Relaxed structures: Sr2Au3Ga4Bi

In Sr2Au3Ga4Bi, one Au atom in 9 (5-fold site) was replaced by Zn, Pd or Cd. All runs used one cell of 30 atoms, in which the atoms and the lattice relaxed.

Sr2Au3Ga4Bi (C222), relaxed in r2SCAN:
{"group": "C222", "cell": {"a": 6.402, "b": 6.446, "c": 11.053}, "sites": [["Au", "2a", 0, 0, 0], ["Au", "4k", 0.25, 0.25, 0.6191], ["Bi", "2b", 0, 0.5, 0], ["Ga", "2c", 0, 0.5, 0.5], ["Ga", "2d", 0, 0, 0.5], ["Ga", "4k", 0.25, 0.25, 0.847], ["Sr", "4k", 0.25, 0.25, 0.2626]]}

Sr2Au3Ga4Bi (C222), relaxed in PBEsol:
{"group": "C222", "cell": {"a": 6.341, "b": 6.378, "c": 11.027}, "sites": [["Au", "2a", 0, 0, 0], ["Au", "4k", 0.25, 0.25, 0.6198], ["Bi", "2b", 0, 0.5, 0], ["Ga", "2c", 0, 0.5, 0.5], ["Ga", "2d", 0, 0, 0.5], ["Ga", "4k", 0.25, 0.25, 0.8465], ["Sr", "4k", 0.25, 0.25, 0.2626]]}

Sr2Au3Ga4Bi (C222), relaxed in HSE06:
{"group": "C222", "cell": {"a": 6.406, "b": 6.44, "c": 11.168}, "sites": [["Au", "2a", 0, 0, 0], ["Au", "4k", 0.25, 0.25, 0.6206], ["Bi", "2b", 0, 0.5, 0], ["Ga", "2c", 0, 0.5, 0.5], ["Ga", "2d", 0, 0, 0.5], ["Ga", "4k", 0.25, 0.25, 0.8472], ["Sr", "4k", 0.25, 0.25, 0.2625]]}

Zn substituting for Au (5-fold site) in Sr2Au3Ga4Bi (C222), 1 in 9, relaxed in r2SCAN:
30
Lattice="4.5262 4.5321 0 -9.0585 4.5381 0 0 0 11.0465" pbc="T T T"
Au -9.052 4.538 0.007
Au -0.008 4.534 0.007
Ga -6.773 4.527 1.678
Ga -2.287 4.545 1.678
Ga 2.262 4.533 1.694
Sr -0.001 2.267 2.845
Sr -4.544 6.818 2.933
Sr 0.01 6.786 2.933
Au -6.805 4.547 4.193
Au -2.256 4.525 4.193
Au 2.262 4.533 4.219
Ga -4.53 4.536 5.509
Ga -2.267 6.802 5.509
Ga 0.005 0.09 5.56
Ga -2.171 2.273 5.556
Ga 2.169 2.261 5.556
Ga -0.007 4.445 5.56
Au -4.56 6.831 6.79
Au 0.026 6.773 6.79
Zn -0.001 2.267 6.952
Sr -6.789 4.534 8.137
Sr -2.271 4.539 8.137
Sr 2.262 4.533 8.148
Ga -4.533 2.274 9.318
Ga -4.528 6.798 9.318
Ga -0.001 2.267 9.408
Bi -2.289 2.264 11.045
Au -4.53 4.536 10.989
Bi -6.771 6.808 11.045
Bi -2.267 6.802 11.037

Zn substituting for Au (5-fold site) in Sr2Au3Ga4Bi (C222), 1 in 9, relaxed in PBEsol:
30
Lattice="4.4846 4.4896 0 -8.97 4.4904 0 0 0 11.0094" pbc="T T T"
Au -8.965 4.491 0
Au -0.005 4.49 0
Ga -6.71 4.482 1.68
Ga -2.26 4.498 1.68
Ga 2.242 4.49 1.693
Sr 0 2.245 2.839
Sr -4.496 6.748 2.921
Sr 0.01 6.722 2.921
Au -6.738 4.5 4.176
Au -2.232 4.48 4.176
Au 2.242 4.49 4.198
Ga 0.003 0.083 5.54
Ga -2.155 2.248 5.536
Ga 2.155 2.242 5.536
Ga -0.003 4.406 5.54
Ga -4.485 4.49 5.493
Ga -2.243 6.735 5.493
Au 0.028 6.708 6.777
Au -4.514 6.762 6.777
Zn 0 2.245 6.925
Sr -6.723 4.489 8.11
Sr -2.248 4.492 8.11
Sr 2.242 4.49 8.12
Ga -4.489 2.247 9.284
Ga -4.481 6.733 9.284
Ga 0 2.245 9.361
Bi -2.265 2.242 11.007
Au -4.485 4.49 10.969
Bi -6.705 6.739 11.007
Bi -2.243 6.735 10.999

Zn substituting for Au (5-fold site) in Sr2Au3Ga4Bi (C222), 1 in 9, relaxed in HSE06:
30
Lattice="4.5339 4.5395 0 -9.0623 4.534 0 0 0 11.1565" pbc="T T T"
Bi -2.292 2.263 0.001
Au -9.058 4.533 0.011
Au -0.003 4.539 0.011
Bi -6.769 6.809 0.001
Ga -6.777 4.524 1.691
Ga -2.284 4.547 1.691
Ga 2.268 4.539 1.712
Sr 0.001 2.269 2.878
Sr -4.539 6.815 2.955
Sr 0.012 6.796 2.955
Au -6.804 4.542 4.217
Au -2.257 4.53 4.217
Au 2.268 4.539 4.248
Ga 0.009 0.075 5.606
Ga -2.186 2.277 5.603
Ga 2.188 2.261 5.603
Ga -4.53 4.536 5.566
Ga -0.007 4.463 5.606
Ga -2.263 6.806 5.564
Au -4.554 6.83 6.877
Au 0.028 6.781 6.877
Zn 0.001 2.269 7.033
Sr -6.793 4.531 8.221
Sr -2.268 4.541 8.221
Sr 2.268 4.539 8.229
Ga -4.534 2.277 9.415
Ga -4.526 6.794 9.415
Ga 0.001 2.269 9.518
Au -4.53 4.536 11.104
Bi -2.263 6.806 11.145

Pd substituting for Au (5-fold site) in Sr2Au3Ga4Bi (C222), 1 in 9, relaxed in r2SCAN:
30
Lattice="4.5265 4.5259 0 -9.0999 4.5728 0 0 0 10.9989" pbc="T T T"
Au -4.558 4.557 0.006
Au -0.004 4.555 0.005
Bi -2.295 6.82 0.009
Au -4.585 9.085 0.005
Ga -2.289 4.537 1.68
Ga 2.255 4.534 1.686
Ga -6.826 4.578 1.68
Sr -0.008 2.271 2.906
Sr -4.568 6.832 2.895
Sr -0.021 6.808 2.895
Au -2.29 4.55 4.195
Au 2.255 4.534 4.212
Au -6.825 4.564 4.195
Ga 0.009 0.029 5.537
Ga -2.249 2.285 5.537
Ga 2.234 2.257 5.537
Ga -0.024 4.513 5.537
Ga -4.558 4.557 5.502
Ga -2.295 6.82 5.5
Pd -0.008 2.271 6.724
Au -4.568 6.831 6.808
Au -0.021 6.81 6.808
Sr 2.255 4.534 8.099
Sr -6.821 4.553 8.116
Sr -2.295 4.561 8.116
Ga -0.008 2.271 9.171
Ga -4.532 2.284 9.334
Ga -4.583 6.83 9.334
Bi -2.215 2.276 10.978
Bi 2.2 2.266 10.978

Pd substituting for Au (5-fold site) in Sr2Au3Ga4Bi (C222), 1 in 9, relaxed in PBEsol:
30
Lattice="4.4783 4.4784 0 -8.9879 4.5096 0 0 0 11.0009" pbc="T T T"
Au -4.499 4.499 0.003
Au -0.002 4.501 0
Bi -2.26 6.738 0.009
Au -4.518 8.976 0
Ga -6.736 4.516 1.69
Ga -2.262 4.482 1.69
Ga 2.234 4.484 1.693
Sr -0.005 2.244 2.908
Sr -4.507 6.75 2.897
Sr -0.013 6.727 2.897
Au -6.742 4.506 4.189
Au -2.256 4.493 4.189
Au 2.234 4.484 4.2
Ga 0.005 0.03 5.537
Ga 2.209 2.236 5.538
Ga -2.219 2.253 5.538
Ga -4.499 4.499 5.503
Ga -0.015 4.459 5.537
Ga -2.26 6.738 5.501
Pd -0.005 2.244 6.741
Au -4.507 6.747 6.818
Au -0.013 6.73 6.818
Sr -6.74 4.496 8.114
Sr -2.258 4.503 8.114
Sr 2.234 4.484 8.1
Ga -0.005 2.244 9.173
Ga -4.478 2.258 9.326
Ga -4.52 6.74 9.326
Bi -2.189 2.247 10.982
Bi 2.179 2.242 10.982

Pd substituting for Au (5-fold site) in Sr2Au3Ga4Bi (C222), 1 in 9, relaxed in HSE06:
30
Lattice="4.5226 4.518 0 -9.0787 4.5513 0 0 0 11.1512" pbc="T T T"
Au -4.545 4.54 0.012
Au -0.001 4.538 0.001
Au 4.513 4.509 0.001
Bi -2.284 6.799 0.009
Ga -2.281 4.52 1.703
Ga 2.256 4.524 1.716
Ga -6.809 4.56 1.703
Sr -4.551 6.808 2.934
Sr -0.017 6.791 2.934
Sr -0.006 2.265 2.95
Au -6.808 4.545 4.232
Au -2.282 4.536 4.232
Au 2.256 4.524 4.256
Ga 0.012 0.027 5.612
Ga 2.234 2.25 5.616
Ga -2.245 2.279 5.616
Ga -4.545 4.54 5.574
Ga -0.023 4.502 5.612
Ga -2.284 6.799 5.576
Pd -0.006 2.265 6.831
Au -4.539 2.275 6.925
Au -4.551 6.805 6.925
Sr -6.803 4.534 8.229
Sr -2.286 4.546 8.229
Sr 2.256 4.524 8.207
Ga -0.006 2.265 9.295
Ga -4.522 2.272 9.464
Ga -4.567 6.808 9.464
Bi -2.211 2.264 11.131
Bi 2.199 2.265 11.131

Cd substituting for Au (5-fold site) in Sr2Au3Ga4Bi (C222), 1 in 9, relaxed in r2SCAN:
30
Lattice="4.5468 4.5484 0 -9.1072 4.5619 0 0 0 11.119" pbc="T T T"
Bi -2.317 2.28 0.016
Au -0.01 4.549 0.018
Au -9.102 4.566 0.018
Bi -6.795 6.835 0.016
Bi -2.282 6.832 0.007
Ga -6.85 4.557 1.699
Ga -2.262 4.557 1.699
Ga 2.271 4.551 1.694
Sr -4.564 2.301 2.892
Sr -0.002 2.276 2.926
Sr -4.547 6.814 2.892
Au -6.825 4.553 4.22
Au -2.286 4.561 4.22
Au 2.271 4.551 4.202
Ga -2.368 2.275 5.516
Ga -4.556 4.557 5.549
Ga -0.003 4.644 5.517
Ga -6.744 6.84 5.516
Ga -2.282 6.832 5.547
Ga -4.562 9.019 5.517
Au -4.576 2.302 6.914
Cd -0.002 2.276 6.908
Au -4.536 6.812 6.914
Sr -6.81 4.546 8.206
Sr -2.302 4.568 8.206
Sr 2.271 4.551 8.218
Ga -4.545 6.835 9.426
Ga -0.02 6.828 9.426
Ga -0.002 2.276 9.546
Au -4.556 4.557 11.099

Cd substituting for Au (5-fold site) in Sr2Au3Ga4Bi (C222), 1 in 9, relaxed in PBEsol:
30
Lattice="4.5048 4.5056 0 -9.0107 4.5067 0 0 0 11.0826" pbc="T T T"
Bi -2.293 2.255 0.016
Au -9.006 4.508 0.018
Au -0.005 4.504 0.018
Bi -6.718 6.757 0.016
Bi -2.253 6.759 0.005
Ga -6.773 4.502 1.698
Ga -2.238 4.51 1.698
Ga 2.252 4.506 1.695
Sr -4.514 2.27 2.888
Sr 0 2.253 2.908
Sr -4.497 6.743 2.888
Au -6.751 4.5 4.198
Au -2.26 4.512 4.198
Au 2.252 4.506 4.187
Ga -2.324 2.252 5.499
Ga -4.506 4.506 5.532
Ga -0.002 4.578 5.5
Ga -6.687 6.76 5.499
Ga -2.253 6.759 5.53
Ga -4.504 8.94 5.5
Au -4.522 2.269 6.89
Cd 0 2.253 6.904
Au -4.489 6.744 6.89
Sr -6.735 4.494 8.181
Sr -2.276 4.519 8.181
Sr 2.252 4.506 8.19
Ga -4.493 6.766 9.385
Ga -0.013 6.752 9.385
Ga 0 2.253 9.505
Au -4.506 4.506 11.068

Cd substituting for Au (5-fold site) in Sr2Au3Ga4Bi (C222), 1 in 9, relaxed in HSE06:
30
Lattice="4.5523 4.5539 0 -9.1076 4.5569 0 0 0 11.2286" pbc="T T T"
Bi -2.312 2.279 0.016
Au -9.103 4.559 0.013
Au -4.554 4.556 0
Au -0.005 4.553 0.013
Bi -6.796 6.833 0.016
Bi -2.278 6.833 0.01
Ga -6.85 4.556 1.715
Ga -2.258 4.556 1.715
Ga 2.276 4.554 1.705
Sr -4.566 2.299 2.915
Sr -4.543 6.813 2.915
Sr -0.001 2.277 2.96
Au -6.823 4.549 4.248
Au -2.285 4.562 4.248
Au 2.276 4.554 4.223
Ga -2.38 2.272 5.564
Ga -4.554 4.556 5.606
Ga 0.002 4.66 5.564
Ga -6.728 6.839 5.564
Ga -2.278 6.833 5.605
Ga -4.558 9.006 5.564
Au -4.578 2.301 7.007
Cd -0.001 2.277 6.974
Au -4.531 6.811 7.007
Sr -6.81 4.542 8.291
Sr -2.299 4.57 8.291
Sr 2.276 4.554 8.301
Ga -4.542 6.832 9.528
Ga -0.014 6.833 9.528
Ga -0.001 2.277 9.635
